Relaxed structures: Al4PAs2Sb

In Al4PAs2Sb, one P atom in 8 was replaced by N, Si or Se. All runs used one cell of 64 atoms, in which the atoms and the lattice relaxed.

Al4PAs2Sb (P-42m), relaxed in r2SCAN+D4:
{"group": "P-42m", "cell": {"a": 5.735, "c": 5.729}, "sites": [["Al", "4n", 0.2366, 0.2366, 0.7453], ["As", "2f", 0, 0.5, 0.5], ["P", "1a", 0, 0, 0], ["Sb", "1d", 0.5, 0.5, 0]]}

N substituting for P in Al4PAs2Sb (P-42m), 1 in 8, relaxed in r2SCAN:
{"group": "I-42m", "cell": {"a": 11.434, "c": 22.834}, "sites": [["Al", "8i", 0.1003, 0.1003, 0.053], ["Al", "8i", 0.1178, 0.1178, 0.3137], ["Al", "8i", 0.1182, 0.1182, 0.8144], ["Al", "8i", 0.1208, 0.1208, 0.5638], ["Al", "16j", 0.1169, 0.3778, 0.185], ["Al", "16j", 0.1183, 0.3808, 0.9363], ["As", "16j", 0.0004, 0.2509, 0.625], ["As", "16j", 0.0009, 0.2429, 0.1214], ["N", "2a", 0, 0, 0], ["P", "2b", 0, 0, 0.5], ["P", "4c", 0, 0.5, 0], ["P", "4d", 0, 0.5, 0.25], ["P", "4e", 0, 0, 0.2498], ["Sb", "8i", 0.2445, 0.2445, 0.0007], ["Sb", "8i", 0.2499, 0.2499, 0.2503]]}

N substituting for P in Al4PAs2Sb (P-42m), 1 in 8, relaxed in PBE:
{"group": "I-42m", "cell": {"a": 11.521, "c": 23.008}, "sites": [["Al", "8i", 0.1002, 0.1002, 0.0529], ["Al", "8i", 0.1176, 0.1176, 0.3135], ["Al", "8i", 0.1181, 0.1181, 0.8144], ["Al", "8i", 0.1206, 0.1206, 0.5637], ["Al", "16j", 0.1168, 0.378, 0.1851], ["Al", "16j", 0.1182, 0.3809, 0.9365], ["As", "16j", 0.0003, 0.2509, 0.625], ["As", "16j", 0.001, 0.2429, 0.1214], ["N", "2a", 0, 0, 0], ["P", "2b", 0, 0, 0.5], ["P", "4c", 0, 0.5, 0], ["P", "4d", 0, 0.5, 0.25], ["P", "4e", 0, 0, 0.2497], ["Sb", "8i", 0.2445, 0.2445, 0.0007], ["Sb", "8i", 0.2499, 0.2499, 0.2503]]}

N substituting for P in Al4PAs2Sb (P-42m), 1 in 8, relaxed in r2SCAN+D4:
{"group": "I-42m", "cell": {"a": 11.395, "c": 22.759}, "sites": [["Al", "8i", 0.1002, 0.1002, 0.053], ["Al", "8i", 0.1178, 0.1178, 0.3138], ["Al", "8i", 0.1181, 0.1181, 0.8144], ["Al", "8i", 0.1208, 0.1208, 0.5638], ["Al", "16j", 0.1168, 0.3778, 0.1849], ["Al", "16j", 0.1183, 0.3808, 0.9363], ["As", "16j", 0.0004, 0.2509, 0.625], ["As", "16j", 0.001, 0.2429, 0.1214], ["N", "2a", 0, 0, 0], ["P", "2b", 0, 0, 0.5], ["P", "4c", 0, 0.5, 0], ["P", "4d", 0, 0.5, 0.25], ["P", "4e", 0, 0, 0.2498], ["Sb", "8i", 0.2445, 0.2445, 0.0007], ["Sb", "8i", 0.2499, 0.2499, 0.2502]]}

Si substituting for P in Al4PAs2Sb (P-42m), 1 in 8, relaxed in r2SCAN:
{"group": "I-42m", "cell": {"a": 11.508, "c": 23.078}, "sites": [["Al", "8i", 0.1181, 0.1181, 0.5637], ["Al", "8i", 0.1184, 0.1184, 0.3136], ["Al", "8i", 0.1185, 0.1185, 0.8138], ["Al", "8i", 0.1185, 0.1185, 0.0655], ["Al", "16j", 0.117, 0.3815, 0.6867], ["Al", "16j", 0.118, 0.3812, 0.9365], ["As", "16j", 0.0003, 0.2498, 0.3751], ["As", "16j", 0.0004, 0.2519, 0.126], ["P", "2b", 0, 0, 0.5], ["P", "4c", 0, 0.5, 0], ["P", "4d", 0, 0.5, 0.25], ["P", "4e", 0, 0, 0.25], ["Sb", "8i", 0.25, 0.25, 0.7498], ["Sb", "8i", 0.25, 0.25, 0.5003], ["Si", "2a", 0, 0, 0]]}

Si substituting for P in Al4PAs2Sb (P-42m), 1 in 8, relaxed in PBE:
{"group": "I-42m", "cell": {"a": 11.605, "c": 23.216}, "sites": [["Al", "8i", 0.1178, 0.1178, 0.5635], ["Al", "8i", 0.1182, 0.1182, 0.3134], ["Al", "8i", 0.1183, 0.1183, 0.8138], ["Al", "8i", 0.1183, 0.1183, 0.065], ["Al", "16j", 0.1168, 0.3817, 0.6868], ["Al", "16j", 0.118, 0.3813, 0.9366], ["As", "16j", 0.0003, 0.2498, 0.3751], ["As", "16j", 0.0006, 0.2519, 0.1258], ["P", "2b", 0, 0, 0.5], ["P", "4c", 0, 0.5, 0], ["P", "4d", 0, 0.5, 0.25], ["P", "4e", 0, 0, 0.2498], ["Sb", "8i", 0.2498, 0.2498, 0.5005], ["Sb", "8i", 0.2499, 0.2499, 0.7498], ["Si", "2a", 0, 0, 0]]}

Si substituting for P in Al4PAs2Sb (P-42m), 1 in 8, relaxed in r2SCAN+D4:
{"group": "I-42m", "cell": {"a": 11.467, "c": 23.017}, "sites": [["Al", "8i", 0.118, 0.118, 0.5638], ["Al", "8i", 0.1184, 0.1184, 0.3137], ["Al", "8i", 0.1184, 0.1184, 0.8138], ["Al", "8i", 0.1186, 0.1186, 0.0657], ["Al", "16j", 0.1169, 0.3815, 0.6867], ["Al", "16j", 0.1179, 0.3813, 0.9365], ["As", "16j", 0.0004, 0.252, 0.126], ["As", "16j", 0.0004, 0.2498, 0.3752], ["P", "2b", 0, 0, 0.5], ["P", "4c", 0, 0.5, 0], ["P", "4d", 0, 0.5, 0.25], ["P", "4e", 0, 0, 0.25], ["Sb", "8i", 0.2499, 0.2499, 0.7498], ["Sb", "8i", 0.25, 0.25, 0.0003], ["Si", "2a", 0, 0, 0]]}

Se substituting for P in Al4PAs2Sb (P-42m), 1 in 8, relaxed in r2SCAN:
{"group": "I-42m", "cell": {"a": 11.516, "c": 23.024}, "sites": [["Al", "8i", 0.1176, 0.1176, 0.8126], ["Al", "8i", 0.1177, 0.1177, 0.5637], ["Al", "8i", 0.1181, 0.1181, 0.3141], ["Al", "8i", 0.1257, 0.1257, 0.0684], ["Al", "16j", 0.1169, 0.3823, 0.4362], ["Al", "16j", 0.117, 0.3814, 0.6867], ["As", "16j", 0.0001, 0.25, 0.6249], ["As", "16j", 0.0014, 0.2512, 0.874], ["P", "2b", 0, 0, 0.5], ["P", "4c", 0, 0.5, 0], ["P", "4d", 0, 0.5, 0.25], ["P", "4e", 0, 0, 0.2507], ["Sb", "8i", 0.2494, 0.2494, 0.4992], ["Sb", "8i", 0.2497, 0.2497, 0.25], ["Se", "2a", 0, 0, 0]]}

Se substituting for P in Al4PAs2Sb (P-42m), 1 in 8, relaxed in PBE:
{"group": "I-42m", "cell": {"a": 11.605, "c": 23.226}, "sites": [["Al", "8i", 0.1175, 0.1175, 0.8124], ["Al", "8i", 0.1176, 0.1176, 0.5635], ["Al", "8i", 0.118, 0.118, 0.314], ["Al", "8i", 0.126, 0.126, 0.0683], ["Al", "16j", 0.1169, 0.3814, 0.6869], ["Al", "16j", 0.1169, 0.3825, 0.4364], ["As", "16j", 0.0003, 0.25, 0.6249], ["As", "16j", 0.0013, 0.2513, 0.8738], ["P", "2b", 0, 0, 0.5], ["P", "4c", 0, 0.5, 0], ["P", "4d", 0, 0.5, 0.25], ["P", "4e", 0, 0, 0.2507], ["Sb", "8i", 0.2492, 0.2492, 0.4991], ["Sb", "8i", 0.2497, 0.2497, 0.25], ["Se", "2a", 0, 0, 0]]}

Se substituting for P in Al4PAs2Sb (P-42m), 1 in 8, relaxed in r2SCAN+D4:
{"group": "I-42m", "cell": {"a": 11.477, "c": 22.947}, "sites": [["Al", "8i", 0.1176, 0.1176, 0.8126], ["Al", "8i", 0.1176, 0.1176, 0.5637], ["Al", "8i", 0.118, 0.118, 0.3141], ["Al", "8i", 0.1255, 0.1255, 0.0683], ["Al", "16j", 0.1168, 0.3824, 0.4362], ["Al", "16j", 0.1169, 0.3815, 0.6866], ["As", "16j", 0.0001, 0.25, 0.6249], ["As", "16j", 0.0015, 0.2511, 0.874], ["P", "2b", 0, 0, 0.5], ["P", "4c", 0, 0.5, 0], ["P", "4d", 0, 0.5, 0.25], ["P", "4e", 0, 0, 0.2507], ["Sb", "8i", 0.2494, 0.2494, 0.4992], ["Sb", "8i", 0.2497, 0.2497, 0.25], ["Se", "2a", 0, 0, 0]]}
